Relaxed structures: In2Al2NP3

In In2Al2NP3, every P atom was replaced by As or Sb. Each began in the structure of In2Al2NP3, and the atoms and the lattice relaxed within its symmetry.

In2Al2NP3 (P3m1), relaxed in AM05 (VASP):
{"group": "P3m1", "cell": {"a": 3.851, "c": 12.681}, "sites": [["Al", "1b", "1/3", "2/3", 0.4991], ["Al", "1c", "2/3", "1/3", 0.7492], ["In", "1b", "1/3", "2/3", 0.0185], ["In", "1c", "2/3", "1/3", 0.2351], ["N", "1b", "1/3", "2/3", 0.1892], ["P", "1b", "1/3", "2/3", 0.6867], ["P", "1c", "2/3", "1/3", 0.437], ["P", "1c", "2/3", "1/3", 0.9352]]}

In2Al2NP3 (P3m1), relaxed in HSE06 (our DFT code):
{"group": "P3m1", "cell": {"a": 3.852, "c": 12.688}, "sites": [["Al", "1b", "1/3", "2/3", 0.4992], ["Al", "1c", "2/3", "1/3", 0.7493], ["In", "1b", "1/3", "2/3", 0.0185], ["In", "1c", "2/3", "1/3", 0.235], ["N", "1b", "1/3", "2/3", 0.189], ["P", "1b", "1/3", "2/3", 0.6867], ["P", "1c", "2/3", "1/3", 0.437], ["P", "1c", "2/3", "1/3", 0.9352]]}

In2Al2NP3 (P3m1), relaxed in LDA (SIESTA):
{"group": "P3m1", "cell": {"a": 3.831, "c": 12.645}, "sites": [["Al", "1b", "1/3", "2/3", 0.4989], ["Al", "1c", "2/3", "1/3", 0.749], ["In", "1b", "1/3", "2/3", 0.0189], ["In", "1c", "2/3", "1/3", 0.2356], ["N", "1b", "1/3", "2/3", 0.1896], ["P", "1b", "1/3", "2/3", 0.6863], ["P", "1c", "2/3", "1/3", 0.4369], ["P", "1c", "2/3", "1/3", 0.9348]]}

In2Al2NAs3 (P3m1), relaxed in r2SCAN (our DFT code):
{"group": "P3m1", "cell": {"a": 3.961, "c": 13.084}, "sites": [["Al", "1b", "1/3", "2/3", 0.4974], ["Al", "1c", "2/3", "1/3", 0.7504], ["As", "1b", "1/3", "2/3", 0.6862], ["As", "1c", "2/3", "1/3", 0.434], ["As", "1c", "2/3", "1/3", 0.9372], ["In", "1b", "1/3", "2/3", 0.0241], ["In", "1c", "2/3", "1/3", 0.2312], ["N", "1b", "1/3", "2/3", 0.1894]]}

In2Al2NAs3 (P3m1), relaxed in PBEsol (our DFT code):
{"group": "P3m1", "cell": {"a": 3.947, "c": 13.092}, "sites": [["Al", "1b", "1/3", "2/3", 0.4971], ["Al", "1c", "2/3", "1/3", 0.7504], ["As", "1b", "1/3", "2/3", 0.6858], ["As", "1c", "2/3", "1/3", 0.4332], ["As", "1c", "2/3", "1/3", 0.9373], ["In", "1b", "1/3", "2/3", 0.0255], ["In", "1c", "2/3", "1/3", 0.2309], ["N", "1b", "1/3", "2/3", 0.1899]]}

In2Al2NAs3 (P3m1), relaxed in AM05 (VASP):
{"group": "P3m1", "cell": {"a": 3.959, "c": 13.104}, "sites": [["Al", "1b", "1/3", "2/3", 0.4972], ["Al", "1c", "2/3", "1/3", 0.7505], ["As", "1b", "1/3", "2/3", 0.686], ["As", "1c", "2/3", "1/3", 0.4333], ["As", "1c", "2/3", "1/3", 0.9377], ["In", "1b", "1/3", "2/3", 0.025], ["In", "1c", "2/3", "1/3", 0.2308], ["N", "1b", "1/3", "2/3", 0.1895]]}

In2Al2NAs3 (P3m1), relaxed in HSE06 (our DFT code):
{"group": "P3m1", "cell": {"a": 3.96, "c": 13.071}, "sites": [["Al", "1b", "1/3", "2/3", 0.4974], ["Al", "1c", "2/3", "1/3", 0.7508], ["As", "1b", "1/3", "2/3", 0.6863], ["As", "1c", "2/3", "1/3", 0.4336], ["As", "1c", "2/3", "1/3", 0.9379], ["In", "1b", "1/3", "2/3", 0.024], ["In", "1c", "2/3", "1/3", 0.2309], ["N", "1b", "1/3", "2/3", 0.1891]]}

In2Al2NAs3 (P3m1), relaxed in LDA (SIESTA):
{"group": "P3m1", "cell": {"a": 3.938, "c": 13.039}, "sites": [["Al", "1b", "1/3", "2/3", 0.4969], ["Al", "1c", "2/3", "1/3", 0.7502], ["As", "1b", "1/3", "2/3", 0.6857], ["As", "1c", "2/3", "1/3", 0.4334], ["As", "1c", "2/3", "1/3", 0.9373], ["In", "1b", "1/3", "2/3", 0.0251], ["In", "1c", "2/3", "1/3", 0.2313], ["N", "1b", "1/3", "2/3", 0.1901]]}

In2Al2NSb3 (P3m1), relaxed in PBEsol (our DFT code):
{"group": "P3m1", "cell": {"a": 4.193, "c": 14.046}, "sites": [["Al", "1b", "1/3", "2/3", 0.4938], ["Al", "1c", "2/3", "1/3", 0.7543], ["In", "1b", "1/3", "2/3", 0.0377], ["In", "1c", "2/3", "1/3", 0.2222], ["N", "1b", "1/3", "2/3", 0.1894], ["Sb", "1b", "1/3", "2/3", 0.6845], ["Sb", "1c", "2/3", "1/3", 0.4253], ["Sb", "1c", "2/3", "1/3", 0.943]]}

In2Al2NSb3 (P3m1), relaxed in AM05 (VASP):
{"group": "P3m1", "cell": {"a": 4.212, "c": 14.065}, "sites": [["Al", "1b", "1/3", "2/3", 0.4938], ["Al", "1c", "2/3", "1/3", 0.7544], ["In", "1b", "1/3", "2/3", 0.0371], ["In", "1c", "2/3", "1/3", 0.222], ["N", "1b", "1/3", "2/3", 0.1888], ["Sb", "1b", "1/3", "2/3", 0.6849], ["Sb", "1c", "2/3", "1/3", 0.4255], ["Sb", "1c", "2/3", "1/3", 0.9436]]}

In2Al2NSb3 (P3m1), relaxed in HSE06 (our DFT code):
{"group": "P3m1", "cell": {"a": 4.214, "c": 14.01}, "sites": [["Al", "1b", "1/3", "2/3", 0.494], ["Al", "1c", "2/3", "1/3", 0.7542], ["In", "1b", "1/3", "2/3", 0.0358], ["In", "1c", "2/3", "1/3", 0.2227], ["N", "1b", "1/3", "2/3", 0.1883], ["Sb", "1b", "1/3", "2/3", 0.6853], ["Sb", "1c", "2/3", "1/3", 0.4262], ["Sb", "1c", "2/3", "1/3", 0.9435]]}

In2Al2NSb3 (P3m1), relaxed in LDA (SIESTA):
{"group": "P3m1", "cell": {"a": 4.181, "c": 13.962}, "sites": [["Al", "1b", "1/3", "2/3", 0.4935], ["Al", "1c", "2/3", "1/3", 0.7541], ["In", "1b", "1/3", "2/3", 0.0369], ["In", "1c", "2/3", "1/3", 0.2227], ["N", "1b", "1/3", "2/3", 0.1896], ["Sb", "1b", "1/3", "2/3", 0.6845], ["Sb", "1c", "2/3", "1/3", 0.4255], ["Sb", "1c", "2/3", "1/3", 0.9432]]}

In2Al2NAs3 (P3m1), held on the lattice of In2Al2NP3, relaxed in r2SCAN (our DFT code):
{"group": "P3m1", "cell": {"a": 3.857, "c": 12.707}, "sites": [["Al", "1b", "1/3", "2/3", 0.4968], ["Al", "1c", "2/3", "1/3", 0.7495], ["As", "1b", "1/3", "2/3", 0.6854], ["As", "1c", "2/3", "1/3", 0.4336], ["As", "1c", "2/3", "1/3", 0.9361], ["In", "1b", "1/3", "2/3", 0.025], ["In", "1c", "2/3", "1/3", 0.2314], ["N", "1b", "1/3", "2/3", 0.1922]]}

In2Al2NAs3 (P3m1), held on the lattice of In2Al2NP3, relaxed in PBEsol (our DFT code):
{"group": "P3m1", "cell": {"a": 3.845, "c": 12.682}, "sites": [["Al", "1b", "1/3", "2/3", 0.4963], ["Al", "1c", "2/3", "1/3", 0.7492], ["As", "1b", "1/3", "2/3", 0.6851], ["As", "1c", "2/3", "1/3", 0.4328], ["As", "1c", "2/3", "1/3", 0.9361], ["In", "1b", "1/3", "2/3", 0.0264], ["In", "1c", "2/3", "1/3", 0.2309], ["N", "1b", "1/3", "2/3", 0.1931]]}

In2Al2NAs3 (P3m1), held on the lattice of In2Al2NP3, relaxed in AM05 (VASP):
{"group": "P3m1", "cell": {"a": 3.851, "c": 12.681}, "sites": [["Al", "1b", "1/3", "2/3", 0.4964], ["Al", "1c", "2/3", "1/3", 0.7493], ["As", "1b", "1/3", "2/3", 0.6853], ["As", "1c", "2/3", "1/3", 0.4328], ["As", "1c", "2/3", "1/3", 0.9365], ["In", "1b", "1/3", "2/3", 0.0261], ["In", "1c", "2/3", "1/3", 0.2307], ["N", "1b", "1/3", "2/3", 0.1929]]}

In2Al2NAs3 (P3m1), held on the lattice of In2Al2NP3, relaxed in HSE06 (our DFT code):
{"group": "P3m1", "cell": {"a": 3.852, "c": 12.688}, "sites": [["Al", "1b", "1/3", "2/3", 0.497], ["Al", "1c", "2/3", "1/3", 0.7499], ["As", "1b", "1/3", "2/3", 0.6856], ["As", "1c", "2/3", "1/3", 0.4331], ["As", "1c", "2/3", "1/3", 0.9367], ["In", "1b", "1/3", "2/3", 0.0247], ["In", "1c", "2/3", "1/3", 0.2311], ["N", "1b", "1/3", "2/3", 0.1919]]}

In2Al2NAs3 (P3m1), held on the lattice of In2Al2NP3, relaxed in LDA (SIESTA):
{"group": "P3m1", "cell": {"a": 3.831, "c": 12.645}, "sites": [["Al", "1b", "1/3", "2/3", 0.4963], ["Al", "1c", "2/3", "1/3", 0.7491], ["As", "1b", "1/3", "2/3", 0.6849], ["As", "1c", "2/3", "1/3", 0.4329], ["As", "1c", "2/3", "1/3", 0.9359], ["In", "1b", "1/3", "2/3", 0.0262], ["In", "1c", "2/3", "1/3", 0.2314], ["N", "1b", "1/3", "2/3", 0.1932]]}
